Relaxed structures: MoAl5

In MoAl5, one Al atom in 40 (site 2 of 3) was replaced by Nb, Ru or Ir. All runs used one cell of 48 atoms, in which the atoms and the lattice relaxed.

Nb substituting for Al (site 2 of 3) in MoAl5 (P6322), 1 in 40, relaxed in r2SCAN:
{"group": "P312", "cell": {"a": 9.744, "c": 8.891}, "sites": [["Al", "1a", 0, 0, 0], ["Al", "1c", "1/3", "2/3", 0], ["Al", "1d", "1/3", "2/3", 0.5], ["Al", "3j", 0.3342, 0.1671, 0], ["Al", "3j", 0.5004, 0.0008, 0], ["Al", "3k", 0.1666, 0.3332, 0.5], ["Al", "3k", 0.3309, 0.1655, 0.5], ["Al", "6l", 0.0007, 0.1662, 0.7511], ["Al", "6l", 0.0024, 0.3354, 0.248], ["Al", "6l", 0.1644, 0.4972, 0.7503], ["Al", "6l", 0.5017, 0.1678, 0.7528], ["Mo", "1b", 0, 0, 0.5], ["Mo", "1e", "2/3", "1/3", 0], ["Mo", "3j", 0.1675, 0.3351, 0], ["Mo", "3k", 0.5006, 0.0013, 0.5], ["Nb", "1f", "2/3", "1/3", 0.5]]}

Nb substituting for Al (site 2 of 3) in MoAl5 (P6322), 1 in 40, relaxed in PBEsol:
{"group": "P312", "cell": {"a": 9.749, "c": 8.881}, "sites": [["Al", "1c", "1/3", "2/3", 0], ["Al", "1e", "2/3", "1/3", 0], ["Al", "1f", "2/3", "1/3", 0.5], ["Al", "3j", 0.1661, 0.3323, 0], ["Al", "3j", 0.3323, 0.1662, 0], ["Al", "3k", 0.0004, 0.5002, 0.5], ["Al", "3k", 0.1674, 0.3347, 0.5], ["Al", "6l", 0.1653, 0.0012, 0.7523], ["Al", "6l", 0.1671, 0.5013, 0.751], ["Al", "6l", 0.3366, 0.0025, 0.2479], ["Al", "6l", 0.497, 0.1633, 0.7502], ["Mo", "1a", 0, 0, 0], ["Mo", "1d", "1/3", "2/3", 0.5], ["Mo", "3j", 0.5008, 0.0017, 0], ["Mo", "3k", 0.3319, 0.1659, 0.5], ["Nb", "1b", 0, 0, 0.5]]}

Nb substituting for Al (site 2 of 3) in MoAl5 (P6322), 1 in 40, relaxed in r2SCAN+SOC:
{"group": "P312", "cell": {"a": 9.744, "c": 8.89}, "sites": [["Al", "1c", "1/3", "2/3", 0], ["Al", "1e", "2/3", "1/3", 0], ["Al", "1f", "2/3", "1/3", 0.5], ["Al", "3j", 0.1662, 0.3324, 0], ["Al", "3j", 0.3325, 0.1663, 0], ["Al", "3k", 0.0001, 0.5001, 0.5], ["Al", "3k", 0.1679, 0.3357, 0.5], ["Al", "6l", 0.1655, 0.0006, 0.7528], ["Al", "6l", 0.1671, 0.501, 0.7511], ["Al", "6l", 0.3358, 0.002, 0.2479], ["Al", "6l", 0.4976, 0.1639, 0.7503], ["Mo", "1a", 0, 0, 0], ["Mo", "1d", "1/3", "2/3", 0.5], ["Mo", "3j", 0.5009, 0.0018, 0], ["Mo", "3k", 0.3321, 0.166, 0.5], ["Nb", "1b", 0, 0, 0.5]]}

Nb substituting for Al (site 2 of 3) in MoAl5 (P6322), 1 in 40, relaxed in HSE06:
{"group": "P312", "cell": {"a": 9.749, "c": 8.888}, "sites": [["Al", "1c", "1/3", "2/3", 0], ["Al", "1e", "2/3", "1/3", 0], ["Al", "1f", "2/3", "1/3", 0.5], ["Al", "3j", 0.166, 0.332, 0], ["Al", "3j", 0.3322, 0.1661, 0], ["Al", "3k", 0.0002, 0.5001, 0.5], ["Al", "3k", 0.1674, 0.3348, 0.5], ["Al", "6l", 0.1647, 0.0011, 0.7526], ["Al", "6l", 0.1675, 0.5013, 0.7512], ["Al", "6l", 0.3367, 0.0025, 0.2476], ["Al", "6l", 0.4969, 0.163, 0.7502], ["Mo", "1a", 0, 0, 0], ["Mo", "1d", "1/3", "2/3", 0.5], ["Mo", "3j", 0.501, 0.002, 0], ["Mo", "3k", 0.3309, 0.1654, 0.5], ["Nb", "1b", 0, 0, 0.5]]}

Ru substituting for Al (site 2 of 3) in MoAl5 (P6322), 1 in 40, relaxed in r2SCAN:
{"group": "P312", "cell": {"a": 9.72, "c": 8.844}, "sites": [["Al", "1a", 0, 0, 0], ["Al", "1c", "1/3", "2/3", 0], ["Al", "1d", "1/3", "2/3", 0.5], ["Al", "3j", 0.3357, 0.1679, 0], ["Al", "3j", 0.5012, 0.0024, 0], ["Al", "3k", 0.1669, 0.3337, 0.5], ["Al", "3k", 0.3345, 0.1673, 0.5], ["Al", "6l", 0.0003, 0.1674, 0.75], ["Al", "6l", 0.004, 0.3355, 0.2484], ["Al", "6l", 0.1633, 0.4986, 0.75], ["Al", "6l", 0.5056, 0.1724, 0.7449], ["Mo", "1b", 0, 0, 0.5], ["Mo", "1e", "2/3", "1/3", 0], ["Mo", "3j", 0.1671, 0.3341, 0], ["Mo", "3k", 0.5008, 0.0017, 0.5], ["Ru", "1f", "2/3", "1/3", 0.5]]}

Ru substituting for Al (site 2 of 3) in MoAl5 (P6322), 1 in 40, relaxed in PBEsol:
{"group": "P312", "cell": {"a": 9.726, "c": 8.837}, "sites": [["Al", "1c", "1/3", "2/3", 0], ["Al", "1e", "2/3", "1/3", 0], ["Al", "1f", "2/3", "1/3", 0.5], ["Al", "3j", 0.1654, 0.3309, 0], ["Al", "3j", 0.3308, 0.1654, 0], ["Al", "3k", 0.1655, 0.3309, 0.5], ["Al", "3k", 0.5001, 0.0002, 0.5], ["Al", "6l", 0.1608, 0.0005, 0.7448], ["Al", "6l", 0.1659, 0.4998, 0.7499], ["Al", "6l", 0.338, 0.0027, 0.2484], ["Al", "6l", 0.4961, 0.1647, 0.75], ["Mo", "1a", 0, 0, 0], ["Mo", "1d", "1/3", "2/3", 0.5], ["Mo", "3j", 0.5004, 0.0007, 0], ["Mo", "3k", 0.3314, 0.1657, 0.5], ["Ru", "1b", 0, 0, 0.5]]}

Ru substituting for Al (site 2 of 3) in MoAl5 (P6322), 1 in 40, relaxed in r2SCAN+SOC:
{"group": "P312", "cell": {"a": 9.72, "c": 8.844}, "sites": [["Al", "1a", 0, 0, 0], ["Al", "1c", "1/3", "2/3", 0], ["Al", "1d", "1/3", "2/3", 0.5], ["Al", "3j", 0.3357, 0.1678, 0], ["Al", "3j", 0.5012, 0.0024, 0], ["Al", "3k", 0.1668, 0.3337, 0.5], ["Al", "3k", 0.3346, 0.1673, 0.5], ["Al", "6l", 0.0003, 0.1674, 0.75], ["Al", "6l", 0.004, 0.3355, 0.2484], ["Al", "6l", 0.1633, 0.4986, 0.75], ["Al", "6l", 0.5056, 0.1724, 0.7449], ["Mo", "1b", 0, 0, 0.5], ["Mo", "1e", "2/3", "1/3", 0], ["Mo", "3j", 0.167, 0.3341, 0], ["Mo", "3k", 0.5008, 0.0017, 0.5], ["Ru", "1f", "2/3", "1/3", 0.5]]}

Ru substituting for Al (site 2 of 3) in MoAl5 (P6322), 1 in 40, relaxed in HSE06:
{"group": "P312", "cell": {"a": 9.73, "c": 8.83}, "sites": [["Al", "1a", 0, 0, 0], ["Al", "1c", "1/3", "2/3", 0], ["Al", "1d", "1/3", "2/3", 0.5], ["Al", "3j", 0.3361, 0.1681, 0], ["Al", "3j", 0.5014, 0.0027, 0], ["Al", "3k", 0.1666, 0.3332, 0.5], ["Al", "3k", 0.3348, 0.1674, 0.5], ["Al", "6l", 0.0008, 0.1674, 0.75], ["Al", "6l", 0.0048, 0.3361, 0.2483], ["Al", "6l", 0.1626, 0.498, 0.7499], ["Al", "6l", 0.5066, 0.1729, 0.744], ["Mo", "1b", 0, 0, 0.5], ["Mo", "1e", "2/3", "1/3", 0], ["Mo", "3j", 0.1672, 0.3344, 0], ["Mo", "3k", 0.5011, 0.0022, 0.5], ["Ru", "1f", "2/3", "1/3", 0.5]]}

Ir substituting for Al (site 2 of 3) in MoAl5 (P6322), 1 in 40, relaxed in r2SCAN:
{"group": "P312", "cell": {"a": 9.73, "c": 8.835}, "sites": [["Al", "1a", 0, 0, 0], ["Al", "1c", "1/3", "2/3", 0], ["Al", "1d", "1/3", "2/3", 0.5], ["Al", "3j", 0.3354, 0.1677, 0], ["Al", "3j", 0.501, 0.0021, 0], ["Al", "3k", 0.1672, 0.3344, 0.5], ["Al", "3k", 0.3362, 0.1681, 0.5], ["Al", "6l", 0.0003, 0.1676, 0.7495], ["Al", "6l", 0.0042, 0.3356, 0.2488], ["Al", "6l", 0.1641, 0.499, 0.7501], ["Al", "6l", 0.5056, 0.1715, 0.7449], ["Ir", "1f", "2/3", "1/3", 0.5], ["Mo", "1b", 0, 0, 0.5], ["Mo", "1e", "2/3", "1/3", 0], ["Mo", "3j", 0.1668, 0.3336, 0], ["Mo", "3k", 0.002, 0.501, 0.5]]}

Ir substituting for Al (site 2 of 3) in MoAl5 (P6322), 1 in 40, relaxed in PBEsol:
{"group": "P312", "cell": {"a": 9.736, "c": 8.826}, "sites": [["Al", "1c", "1/3", "2/3", 0], ["Al", "1e", "2/3", "1/3", 0], ["Al", "1f", "2/3", "1/3", 0.5], ["Al", "3j", 0.1656, 0.3312, 0], ["Al", "3j", 0.3312, 0.1656, 0], ["Al", "3k", 0.1647, 0.3293, 0.5], ["Al", "3k", 0.5005, 0.0009, 0.5], ["Al", "6l", 0.1617, 0.0014, 0.7448], ["Al", "6l", 0.1658, 0.4997, 0.7495], ["Al", "6l", 0.3381, 0.0027, 0.2488], ["Al", "6l", 0.4969, 0.1651, 0.7501], ["Ir", "1b", 0, 0, 0.5], ["Mo", "1a", 0, 0, 0], ["Mo", "1d", "1/3", "2/3", 0.5], ["Mo", "3j", 0.5001, 0.0003, 0], ["Mo", "3k", 0.3353, 0.1676, 0.5]]}

Ir substituting for Al (site 2 of 3) in MoAl5 (P6322), 1 in 40, relaxed in r2SCAN+SOC:
{"group": "P312", "cell": {"a": 9.729, "c": 8.836}, "sites": [["Al", "1c", "1/3", "2/3", 0], ["Al", "1e", "2/3", "1/3", 0], ["Al", "1f", "2/3", "1/3", 0.5], ["Al", "3j", 0.1656, 0.3313, 0], ["Al", "3j", 0.3313, 0.1656, 0], ["Al", "3k", 0.1652, 0.3304, 0.5], ["Al", "3k", 0.5005, 0.001, 0.5], ["Al", "6l", 0.1618, 0.0008, 0.7449], ["Al", "6l", 0.1658, 0.4994, 0.7495], ["Al", "6l", 0.3375, 0.0022, 0.2487], ["Al", "6l", 0.4974, 0.1656, 0.7501], ["Ir", "1b", 0, 0, 0.5], ["Mo", "1a", 0, 0, 0], ["Mo", "1d", "1/3", "2/3", 0.5], ["Mo", "3j", 0.5002, 0.0003, 0], ["Mo", "3k", 0.3353, 0.1677, 0.5]]}

Ir substituting for Al (site 2 of 3) in MoAl5 (P6322), 1 in 40, relaxed in HSE06:
{"group": "P312", "cell": {"a": 9.74, "c": 8.824}, "sites": [["Al", "1a", 0, 0, 0], ["Al", "1c", "1/3", "2/3", 0], ["Al", "1d", "1/3", "2/3", 0.5], ["Al", "3j", 0.3356, 0.1678, 0], ["Al", "3j", 0.5012, 0.0023, 0], ["Al", "3k", 0.1672, 0.3344, 0.5], ["Al", "3k", 0.3366, 0.1683, 0.5], ["Al", "6l", 0.0008, 0.1677, 0.7494], ["Al", "6l", 0.005, 0.3361, 0.2487], ["Al", "6l", 0.1634, 0.4985, 0.75], ["Al", "6l", 0.5064, 0.172, 0.7443], ["Ir", "1f", "2/3", "1/3", 0.5], ["Mo", "1b", 0, 0, 0.5], ["Mo", "1e", "2/3", "1/3", 0], ["Mo", "3j", 0.1669, 0.3338, 0], ["Mo", "3k", 0.0018, 0.5009, 0.5]]}
